Relaxed structures: PdS6Br2

A uniaxial stress strained PdS6Br2 along [001]. Positive strain is tensile. The atoms and the rest of the lattice relaxed, so that the only stress is the imposed one.

PdS6Br2 (P-1), relaxed in r2SCAN+rVV10 (VASP):
{"group": "P-1", "cell": {"a": 4.261, "b": 7.245, "c": 7.7, "alpha": 64.22, "beta": 85.5, "gamma": 82.86}, "sites": [["Br", "2i", 0.4073, 0.8314, 0.8573], ["Pd", "1a", 0, 0, 0], ["S", "2i", 0.0595, 0.5128, 0.7393], ["S", "2i", 0.1365, 0.2378, 0.4903], ["S", "2i", 0.1428, 0.7261, 0.2862]]}

PdS6Br2 (P-1), -1% uniaxial strain along [001], relaxed in r2SCAN+rVV10 (VASP):
{"group": "P-1", "cell": {"a": 4.283, "b": 7.242, "c": 7.623, "alpha": 64.62, "beta": 85.95, "gamma": 82.86}, "sites": [["Br", "2i", 0.4073, 0.8324, 0.8567], ["Pd", "1a", 0, 0, 0], ["S", "2i", 0.0602, 0.5119, 0.7424], ["S", "2i", 0.1359, 0.2388, 0.4882], ["S", "2i", 0.1417, 0.7253, 0.287]]}

PdS6Br2 (P-1), -1% uniaxial strain along [001], relaxed in rev-vdW-DF2 (VASP):
{"group": "P-1", "cell": {"a": 4.288, "b": 7.185, "c": 7.584, "alpha": 65.31, "beta": 86.75, "gamma": 82.17}, "sites": [["Br", "2i", 0.4105, 0.8249, 0.8599], ["Pd", "1a", 0, 0, 0], ["S", "2i", 0.0612, 0.5152, 0.7453], ["S", "2i", 0.1415, 0.2328, 0.489], ["S", "2i", 0.1443, 0.7244, 0.2887]]}

PdS6Br2 (P-1), -0.5% uniaxial strain along [001], relaxed in r2SCAN+rVV10 (VASP):
{"group": "P-1", "cell": {"a": 4.273, "b": 7.244, "c": 7.661, "alpha": 64.43, "beta": 85.73, "gamma": 82.85}, "sites": [["Br", "2i", 0.4073, 0.8318, 0.8571], ["Pd", "1a", 0, 0, 0], ["S", "2i", 0.0598, 0.5123, 0.7409], ["S", "2i", 0.1363, 0.2383, 0.4892], ["S", "2i", 0.1422, 0.7257, 0.2867]]}

PdS6Br2 (P-1), -0.5% uniaxial strain along [001], relaxed in rev-vdW-DF2 (VASP):
{"group": "P-1", "cell": {"a": 4.276, "b": 7.188, "c": 7.622, "alpha": 65.09, "beta": 86.5, "gamma": 82.21}, "sites": [["Br", "2i", 0.4106, 0.8248, 0.8599], ["Pd", "1a", 0, 0, 0], ["S", "2i", 0.0609, 0.5155, 0.7439], ["S", "2i", 0.1416, 0.2325, 0.4899], ["S", "2i", 0.145, 0.7249, 0.2882]]}

PdS6Br2 (P-1), +0.5% uniaxial strain along [001], relaxed in r2SCAN+rVV10 (VASP):
{"group": "P-1", "cell": {"a": 4.252, "b": 7.246, "c": 7.738, "alpha": 64.03, "beta": 85.28, "gamma": 82.84}, "sites": [["Br", "2i", 0.4073, 0.8308, 0.8578], ["Pd", "1a", 0, 0, 0], ["S", "2i", 0.0588, 0.5133, 0.7379], ["S", "2i", 0.1369, 0.2373, 0.4913], ["S", "2i", 0.1433, 0.7266, 0.2859]]}

PdS6Br2 (P-1), +0.5% uniaxial strain along [001], relaxed in rev-vdW-DF2 (VASP):
{"group": "P-1", "cell": {"a": 4.254, "b": 7.193, "c": 7.698, "alpha": 64.67, "beta": 86.02, "gamma": 82.29}, "sites": [["Br", "2i", 0.4104, 0.8244, 0.86], ["Pd", "1a", 0, 0, 0], ["S", "2i", 0.0599, 0.5162, 0.741], ["S", "2i", 0.1418, 0.2317, 0.4918], ["S", "2i", 0.1464, 0.7259, 0.2873]]}

PdS6Br2 (P-1), +1% uniaxial strain along [001], relaxed in r2SCAN+rVV10 (VASP):
{"group": "P-1", "cell": {"a": 4.243, "b": 7.247, "c": 7.775, "alpha": 63.84, "beta": 85.05, "gamma": 82.84}, "sites": [["Br", "2i", 0.4074, 0.8304, 0.8581], ["Pd", "1a", 0, 0, 0], ["S", "2i", 0.0584, 0.5138, 0.7364], ["S", "2i", 0.1372, 0.2368, 0.4923], ["S", "2i", 0.1439, 0.727, 0.2854]]}

PdS6Br2 (P-1), +1% uniaxial strain along [001], relaxed in rev-vdW-DF2 (VASP):
{"group": "P-1", "cell": {"a": 4.245, "b": 7.195, "c": 7.735, "alpha": 64.47, "beta": 85.81, "gamma": 82.3}, "sites": [["Br", "2i", 0.4102, 0.824, 0.8603], ["Pd", "1a", 0, 0, 0], ["S", "2i", 0.0594, 0.5165, 0.7396], ["S", "2i", 0.1419, 0.2312, 0.4927], ["S", "2i", 0.147, 0.7264, 0.2869]]}

PdS6Br2 (P-1), +1% uniaxial strain along [001], other dimensions held, relaxed in r2SCAN+rVV10 (VASP):
{"group": "P-1", "cell": {"a": 4.262, "b": 7.257, "c": 7.778, "alpha": 64.01, "beta": 85.47, "gamma": 82.81}, "sites": [["Br", "2i", 0.406, 0.8302, 0.8595], ["Pd", "1a", 0, 0, 0], ["S", "2i", 0.0589, 0.5141, 0.7363], ["S", "2i", 0.1375, 0.2373, 0.4924], ["S", "2i", 0.1418, 0.7268, 0.2859]]}

PdS6Br2 (P-1), +1% uniaxial strain along [001], other dimensions held, relaxed in rev-vdW-DF2 (VASP):
{"group": "P-1", "cell": {"a": 4.266, "b": 7.204, "c": 7.738, "alpha": 64.66, "beta": 86.23, "gamma": 82.22}, "sites": [["Br", "2i", 0.4088, 0.8236, 0.8617], ["Pd", "1a", 0, 0, 0], ["S", "2i", 0.0599, 0.5169, 0.7394], ["S", "2i", 0.1422, 0.2316, 0.4929], ["S", "2i", 0.1448, 0.7261, 0.2872]]}
